Relaxed structures: MnNi5

Shear strain was applied to MnNi5 between [100] and [010]. The strain is the decrease of the right angle between them, in hundredths of a radian. Only the atoms relaxed in the strained cells.

MnNi5 (Cmmm), spin-polarized, relaxed in SOGGA (VASP):
{"group": "Cmmm", "cell": {"a": 3.475, "b": 10.448, "c": 3.493}, "sites": [["Mn", "2a", 0, 0, 0], ["Ni", "2c", 0, 0.5, 0.5], ["Ni", "4i", 0, 0.3338, 0], ["Ni", "4j", 0, 0.1691, 0.5]]}

MnNi5 (Cmmm), spin-polarized, relaxed in r2SCAN+rVV10 (our DFT code):
{"group": "Cmmm", "cell": {"a": 3.514, "b": 10.529, "c": 3.515}, "sites": [["Mn", "2a", 0, 0, 0], ["Ni", "2c", 0, 0.5, 0.5], ["Ni", "4i", 0, 0.3321, 0], ["Ni", "4j", 0, 0.17, 0.5]]}

MnNi5 (Cmmm), +1.12% shear strain between [100] and [010], spin-polarized, relaxed in r2SCAN (our DFT code):
{"group": "P2/m", "cell": {"a": 3.527, "b": 3.528, "c": 5.553, "beta": 107.87}, "sites": [["Mn", "1a", 0, 0, 0], ["Ni", "1e", 0.5, 0.5, 0], ["Ni", "2m", 0.332, 0, 0.664], ["Ni", "2n", 0.1706, 0.5, 0.3402]]}

MnNi5 (Cmmm), +1.12% shear strain between [100] and [010], spin-polarized, relaxed in PBEsol (our DFT code):
{"group": "P2/m", "cell": {"a": 3.484, "b": 3.502, "c": 5.501, "beta": 107.82}, "sites": [["Mn", "1a", 0, 0, 0], ["Ni", "1e", 0.5, 0.5, 0], ["Ni", "2m", 0.334, 0, 0.6679], ["Ni", "2n", 0.1692, 0.5, 0.3381]]}

MnNi5 (Cmmm), +1.12% shear strain between [100] and [010], spin-polarized, relaxed in r2SCAN+rVV10 (our DFT code):
{"group": "P2/m", "cell": {"a": 3.514, "b": 3.515, "c": 5.531, "beta": 107.88}, "sites": [["Mn", "1a", 0, 0, 0], ["Ni", "1e", 0.5, 0.5, 0], ["Ni", "2m", 0.3321, 0, 0.6641], ["Ni", "2n", 0.1705, 0.5, 0.3401]]}

MnNi5 (Cmmm), +1.12% shear strain between [100] and [010], spin-polarized, relaxed in HSE06 (our DFT code):
{"group": "P2/m", "cell": {"a": 3.496, "b": 3.667, "c": 5.669, "beta": 107.32}, "sites": [["Mn", "1a", 0, 0, 0], ["Ni", "1e", 0.5, 0.5, 0], ["Ni", "2m", 0.3286, 0, 0.6584], ["Ni", "2n", 0.1684, 0.5, 0.3353]]}

MnNi5 (Cmmm), +1.12% shear strain between [100] and [010], spin-polarized, relaxed in HISS (our DFT code) (doubtful):
{"group": "P2/m", "cell": {"a": 3.828, "b": 3.563, "c": 5.835, "beta": 108.51}, "sites": [["Mn", "1a", 0, 0, 0], ["Ni", "1e", 0.5, 0.5, 0], ["Ni", "2m", 0.3302, 0, 0.6553], ["Ni", "2n", 0.166, 0.5, 0.3401]]}

MnNi5 (Cmmm), +2.25% shear strain between [100] and [010], spin-polarized, relaxed in r2SCAN (our DFT code):
{"group": "P2/m", "cell": {"a": 3.527, "b": 3.528, "c": 5.534, "beta": 107.29}, "sites": [["Mn", "1a", 0, 0, 0], ["Ni", "1e", 0.5, 0.5, 0], ["Ni", "2m", 0.3321, 0, 0.664], ["Ni", "2n", 0.1711, 0.5, 0.3402]]}

MnNi5 (Cmmm), +2.25% shear strain between [100] and [010], spin-polarized, relaxed in PBEsol (our DFT code):
{"group": "P2/m", "cell": {"a": 3.484, "b": 3.502, "c": 5.483, "beta": 107.23}, "sites": [["Mn", "1a", 0, 0, 0], ["Ni", "1e", 0.5, 0.5, 0], ["Ni", "2m", 0.334, 0, 0.6679], ["Ni", "2n", 0.1693, 0.5, 0.3381]]}

MnNi5 (Cmmm), +2.25% shear strain between [100] and [010], spin-polarized, relaxed in r2SCAN+rVV10 (our DFT code):
{"group": "P2/m", "cell": {"a": 3.515, "b": 3.515, "c": 5.513, "beta": 107.29}, "sites": [["Mn", "1a", 0, 0, 0], ["Ni", "1e", 0.5, 0.5, 0], ["Ni", "2m", 0.3321, 0, 0.6641], ["Ni", "2n", 0.171, 0.5, 0.3401]]}

MnNi5 (Cmmm), +2.25% shear strain between [100] and [010], spin-polarized, relaxed in HSE06 (our DFT code):
{"group": "P2/m", "cell": {"a": 3.497, "b": 3.667, "c": 5.65, "beta": 106.73}, "sites": [["Mn", "1a", 0, 0, 0], ["Ni", "1e", 0.5, 0.5, 0], ["Ni", "2m", 0.328, 0, 0.6584], ["Ni", "2n", 0.1692, 0.5, 0.3353]]}

MnNi5 (Cmmm), +2.25% shear strain between [100] and [010], spin-polarized, relaxed in HISS (our DFT code) (doubtful):
{"group": "P2/m", "cell": {"a": 3.829, "b": 3.563, "c": 5.815, "beta": 107.92}, "sites": [["Mn", "1a", 0, 0, 0], ["Ni", "1e", 0.5, 0.5, 0], ["Ni", "2m", 0.3299, 0, 0.6553], ["Ni", "2n", 0.1666, 0.5, 0.3399]]}

MnNi5 (Cmmm), +3.38% shear strain between [100] and [010], spin-polarized, relaxed in r2SCAN (our DFT code):
{"group": "P2/m", "cell": {"a": 3.527, "b": 3.528, "c": 5.515, "beta": 106.7}, "sites": [["Mn", "1a", 0, 0, 0], ["Ni", "1e", 0.5, 0.5, 0], ["Ni", "2m", 0.3321, 0, 0.664], ["Ni", "2n", 0.1716, 0.5, 0.3403]]}

MnNi5 (Cmmm), +3.38% shear strain between [100] and [010], spin-polarized, relaxed in PBEsol (our DFT code):
{"group": "P2/m", "cell": {"a": 3.484, "b": 3.502, "c": 5.465, "beta": 106.64}, "sites": [["Mn", "1a", 0, 0, 0], ["Ni", "1e", 0.5, 0.5, 0], ["Ni", "2m", 0.3341, 0, 0.668], ["Ni", "2n", 0.1695, 0.5, 0.3381]]}

MnNi5 (Cmmm), +3.38% shear strain between [100] and [010], spin-polarized, relaxed in SOGGA (VASP):
{"group": "P2/m", "cell": {"a": 3.475, "b": 3.493, "c": 5.45, "beta": 106.64}, "sites": [["Mn", "1a", 0, 0, 0], ["Ni", "1e", 0.5, 0.5, 0], ["Ni", "2m", 0.3339, 0, 0.6676], ["Ni", "2n", 0.1696, 0.5, 0.3382]]}

MnNi5 (Cmmm), +3.38% shear strain between [100] and [010], spin-polarized, relaxed in r2SCAN+rVV10 (our DFT code):
{"group": "P2/m", "cell": {"a": 3.515, "b": 3.515, "c": 5.494, "beta": 106.71}, "sites": [["Mn", "1a", 0, 0, 0], ["Ni", "1e", 0.5, 0.5, 0], ["Ni", "2m", 0.3322, 0, 0.6642], ["Ni", "2n", 0.1715, 0.5, 0.3402]]}

MnNi5 (Cmmm), +3.38% shear strain between [100] and [010], spin-polarized, relaxed in HSE06 (our DFT code):
{"group": "P2/m", "cell": {"a": 3.497, "b": 3.667, "c": 5.632, "beta": 106.14}, "sites": [["Mn", "1a", 0, 0, 0], ["Ni", "1e", 0.5, 0.5, 0], ["Ni", "2m", 0.3274, 0, 0.6584], ["Ni", "2n", 0.1699, 0.5, 0.3353]]}

MnNi5 (Cmmm), +3.38% shear strain between [100] and [010], spin-polarized, relaxed in HISS (our DFT code) (doubtful):
{"group": "P2/m", "cell": {"a": 3.829, "b": 3.563, "c": 5.795, "beta": 107.34}, "sites": [["Mn", "1a", 0, 0, 0], ["Ni", "1e", 0.5, 0.5, 0], ["Ni", "2m", 0.3296, 0, 0.6553], ["Ni", "2n", 0.1672, 0.5, 0.3398]]}
